Monoclinic In2Ga4N3Sb3 from first principles

In2Ga4N3Sb3 was modelled from In2Ga4N3As3 (Cm; itself made from GaN by substitution) by replacing As by Sb.

How was it computed?
We optimised the atoms and lattice with plane-wave r2SCAN in VASP, keeping the symmetry. For comparison we relaxed it with PBEsol (VASP) and the machine-learned potential PET-MAD-S 1.6.

Computing times, on virtual CPUs of a shared Intel Xeon server
Method | k-points | One run
r2SCAN (VASP) | 9×9×4 | 3.9 min on 12 CPUs
PBEsol (VASP) | 9×9×4 | 2.9 min on 8 CPUs
SCAN (VASP) | 9×9×4 | 9.8 min on 8 CPUs
HSE06+D3(BJ) (VASP) | 5×5×2 | 29 min on 16 CPUs
PET-MAD-S 1.6 | n/a | under 1 s on 1 CPU
One run is the wall time to compute the 12-atom cell from scratch, at fixed geometry with those k-points, plus any analysis of its bands, orbitals and charges, which differs between methods.

An atom moved by 1.4 Å as the cell relaxed, so its bonds may not be those that it was built with. The cell's proportions changed by 55% as it relaxed. A machine-learned potential finds that this structure, once disturbed, distorts and gains at least 32 meV per atom. The density of states is a broadened average over interpolated bands, and can be 20% or more from the value at the Fermi level itself.

Where are the atoms?
The crystal is monoclinic (Cm). Its primitive cell in extended XYZ format, in Å:
12
Lattice="0 -3.2256 0 -5.9288 1.6128 0.2298 1.9542 0 -12.7828" pbc="T T T"
N -2.345 -1.613 -11.41
N -2.682 0 -0.89
N 0.017 -1.613 -1.701
Ga -0.727 -1.613 -12.519
Ga -4.142 0 -2.207
Ga -1.009 0 -1.89
Ga -1.626 -1.613 -9.635
Sb -3.09 -1.613 -4.126
Sb -2.304 0 -7.476
Sb 0.988 -1.613 -8.951
In -3.85 0 -11.673
In 0.376 0 -6.15

What does the calculation predict?
Method | Formation energy (eV/atom) | Volume per atom (Å³) | Bulk modulus (GPa) | Density of states within 0.4 eV of E_F (states/eV per atom)
r2SCAN | −0.027 | 20.25 | n/a | 0.22
PBEsol | −0.018 | 19.44 | n/a | 0.27
PET-MAD-S 1.6 | −0.031 | 20.35 | 54 | n/a

It has no band gap in r2SCAN. With 12×12×5 k-points in place of 9×9×4, r2SCAN gives a density of states within 0.4 eV of E_F of 0.25 states/eV per atom.

What is known of its stability?
At 0 K, PET-MAD-S 1.6 finds no imaginary vibration in a supercell of 24 atoms.